Computed properties of SrAg5In (I-4m2)

The starting structure is a calculated one, made by putting other elements into a structure from the Materials Project or the Crystallography Open Database and relaxing it with the learned potential PET-OMat.

Structure relaxed by r2SCAN in our DFT code. Relaxed separately: PBEsol (our DFT code) and the machine-learned potential SevenNet-0.

Computing times, on virtual CPUs of a shared AMD EPYC server
Method | k-points | One run
r2SCAN (our DFT code) | 9×9×9 | 2.4 min on 1 CPU
r2SCAN (VASP) | 9×9×9 | not given
PBEsol (our DFT code) | 9×9×9 | 90 s on 1 CPU
r2SCAN+D4 (our DFT code) | 9×9×9 | 60 s on 1 CPU
HSE06 (our DFT code) | 9×9×9 | 60 s on 16 CPUs
HSEsol (our DFT code) | 9×9×9 | 56 s on 16 CPUs
SevenNet-0 | n/a | under 1 s on 1 CPU
One run is the wall time to compute the 7-atom cell from scratch, at fixed geometry with those k-points, plus any analysis of its bands, orbitals and charges, which differs between methods.

The density of states is a broadened average over interpolated bands, and can be 20% or more from the value at the Fermi level itself.

Property | r2SCAN | PBEsol | SevenNet-0
Formation energy (eV/atom) | −0.202 | −0.200 | −0.189
Volume per atom (Å³) | 20.98 | 20.25 | 21.95
Bulk modulus (GPa) | n/a | 78 | 61
Density of states at E_F (states/eV per atom) | 0.36 | 0.36 | n/a
Shear modulus (GPa) | n/a | 24 | 16
Debye temperature from elasticity (K) | n/a | 202 | 171
Highest phonon at Γ (cm⁻¹) | n/a | 197 | 165

It has no band gap in r2SCAN. It has none in HSE06 or HSEsol either.

At 0 K, PBEsol finds no imaginary vibration at the zone centre.

The crystal is tetragonal, I-4m2 (No. 119), with a = 7.270 Å, c = 5.558 Å. Its sites are Sr 2a (0, 0, 0); Ag 2c (0, 1/2, 1/4), 8g (0.308, 0.308, 0); In 2d (1/2, 0, 1/4).